Cubic SrHfIrAl from first principles

This crystal was derived from MgHfIrAl (F-43m) by replacing Mg by Sr.

How was it computed?
Structure relaxed by r2SCAN in the program VASP. Relaxed separately: the hybrid HSE06 (VASP), PBEsol (Quantum ESPRESSO) and the machine-learned potential PET-MAD-S 1.6.

Computing times, on virtual CPUs of a shared Intel Xeon server
Method | k-points | One run
r2SCAN (VASP) | 8×8×8 | not given
r2SCAN (GPAW) | 8×8×8 | 79 s on 2 CPUs
PBEsol (Quantum ESPRESSO) | 8×8×8 | not given
OFR2 (VASP) | 8×8×8 | not given
SCAN (VASP) | 8×8×8 | not given
HSE06 (VASP) | 4×4×4 | not given
HSE03 (VASP) | 4×4×4 | not given
PET-MAD-S 1.6 | n/a | under 1 s on 1 CPU
One run is the wall time to compute the 4-atom cell from scratch, at fixed geometry with those k-points, plus any analysis of its bands, orbitals and charges, which differs between methods. Semilocal runs correct the energies, forces and stresses of HSE06 (VASP) and HSE03 (VASP) for a coarse k-mesh, and a single run's time leaves them out.

A machine-learned potential finds that this structure, once disturbed, distorts and gains at least 364 meV per atom. Spin-orbit coupling is left out of the properties listed below, though the crystal holds Ir. The HSE06 k-mesh is coarse, which can put its gap about 0.05 eV off.

Where are the atoms?
The crystal is cubic (F-43m). Its primitive cell in extended XYZ format, in Å:
4
Lattice="0 3.37 3.37 3.37 0 3.37 3.37 3.37 0" pbc="T T T"
Sr 0 0 0
Al 1.685 1.685 1.685
Hf 5.055 5.055 5.055
Ir 3.37 3.37 3.37

What does the calculation predict?
Property | r2SCAN | HSE06 | PBEsol | PET-MAD-S 1.6
Band gap (eV) | 0.90 | 1.23 | 0.65 | n/a
Formation energy (eV/atom) | −0.203 | −0.225 | −0.164 | −0.150
Volume per atom (Å³) | 19.14 | 19.01 | 18.80 | 19.05
Bulk modulus (GPa) | n/a | n/a | n/a | 117
Harmonic-mean electron mass (m_e) | 0.748 | 0.721 | 0.759 | n/a
Harmonic-mean hole mass (m_e) | 0.37 | 0.36 | 0.30 | n/a
Highest TO phonon at Γ (cm⁻¹) | 270 | n/a | 268 | 268

In r2SCAN the gap is indirect.

What is known of its stability?
At 0 K, r2SCAN finds no imaginary vibration at the zone centre, though PET-MAD-S 1.6 finds a vibration that is very soft or unstable.